Rb2O6BrCl (Cm)

This crystal was built from Cs2O6BrCl (Cm; itself made from CsO3Br by substitution) by replacing Cs by Rb.

How was it computed?
The geometry is from PBEsol (VASP, 520 eV cutoff) under symmetry constraints. Single-point runs followed with the hybrid PBE0@PBE (GPAW). Values from the machine-learned potential SevenNet-l3i5 follow a separate relaxation.

Computing times, on virtual CPUs of a shared server
Method | k-points | One run
PBEsol (VASP) | 6×6×3 | not given
r2SCAN (VASP) | 6×6×3 | not given
PBE0@PBE (GPAW) | 3×3×2 | 2.6 min on 2 CPUs
SevenNet-l3i5 | n/a | 1.4 s on 1 CPU
One run is the wall time to compute the 10-atom cell from scratch, at fixed geometry with those k-points, plus any analysis of its bands, orbitals and charges, which differs between methods.

The PBE0@PBE k-mesh misses a band edge, which was reached by a step of 0.75 eV along the PBEsol bands. The formation energy's elemental references include the Br2 molecule.

What does the calculation predict?
Property | Method and value
Band gap (eV) | PBEsol gives 3.90, PBE0@PBE gives 6.25
Formation energy (eV/atom) | PBEsol gives −0.812, SevenNet-l3i5 gives −0.702
Volume per atom (Å³) | PBEsol gives 17.49, SevenNet-l3i5 gives 19.66
Bulk modulus (GPa) | SevenNet-l3i5 gives 15
Harmonic-mean electron mass (m_e) | PBEsol gives 0.836
Harmonic-mean hole mass (m_e) | PBEsol gives 2.32

In PBEsol the gap is direct; the valence edge is mainly O p; the conduction edge is mainly O p and Br p.

What is known of its stability?
At 0 K, SevenNet-l3i5 finds no imaginary vibration in a supercell of 40 atoms.

Where are the atoms?
The crystal is monoclinic, Cm (No. 8), with a = 6.477 Å, b = 6.081 Å, c = 8.914 Å, β = 95.1°. Its sites are O 4b (0.325, 0.198, 0.742), 2a (0.525, 0, 0.939), 4b (0.315, 0.218, 0.230), 2a (0.531, 0, 0.449); Cl 2a (0.462, 0, 0.772); Br 2a (0.473, 0, 0.261); Rb 2a (0.993, 0, 0.999), 2a (0.995, 0, 0.507).